Computed properties of Y2Pt4CdGa (P-3m1)

This crystal was built from Y2Pt4InGa (P-3m1) by replacing In by Cd.

How was it computed?
The geometry is from r2SCAN (VASP, 450 eV cutoff) under symmetry constraints. Values from PBEsol (VASP), the machine-learned potential PET-OMat-S and OFR2 (VASP) follow a separate relaxation.

Computing times, on virtual CPUs of a shared Intel Xeon server
Method | k-points | One run
r2SCAN (VASP) | 10×10×4 | not given
r2SCAN (GPAW) | 10×10×4 | 2.2 min on 8 CPUs
PBEsol (VASP) | 10×10×4 | not given
OFR2 (VASP) | 10×10×4 | not given
HSE06 (VASP) | 8×8×4 | not given
M06-SX (VASP) | 8×8×4 | not given
PET-OMat-S | n/a | under 1 s on 1 CPU
One run is the wall time to compute the 8-atom cell from scratch, at fixed geometry with those k-points, plus any analysis of its bands, orbitals and charges, which differs between methods. HSE06 (VASP) takes its exact exchange from every second k-point along each axis. M06-SX (VASP) takes its exact exchange from every second k-point along each axis.

OFR2 is an orbital-free form of r2SCAN, made for metals, which takes the density's Laplacian in place of the kinetic energy density. The density of states is a broadened average over interpolated bands, and can be 20% or more from the value at the Fermi level itself.

Where are the atoms?
Trigonal, P-3m1 (No. 164), with a = 4.457 Å, c = 9.030 Å
Ga 1b (0, 0, 1/2)
Y 2d (1/3, 2/3, 0.251)
Cd 1a (0, 0, 0)
Pt 2d (2/3, 1/3, 0.419), 2d (2/3, 1/3, 0.098)

What does the calculation predict?
Formation energy (eV/atom): r2SCAN gives −1.032, PBEsol gives −0.925, PET-OMat-S gives −0.937, OFR2 gives −0.968
Volume per atom (Å³): r2SCAN gives 19.42, PBEsol gives 18.94, PET-OMat-S gives 19.80, OFR2 gives 19.02
Bulk modulus (GPa): PET-OMat-S gives 119
Density of states at E_F (states/eV per atom): r2SCAN gives 0.41, PBEsol gives 0.43, OFR2 gives 0.43

It has no band gap in r2SCAN. It has none in HSE06 or M06-SX either.

What is known of its stability?
At 0 K, PET-OMat-S finds no imaginary vibration in a supercell of 32 atoms.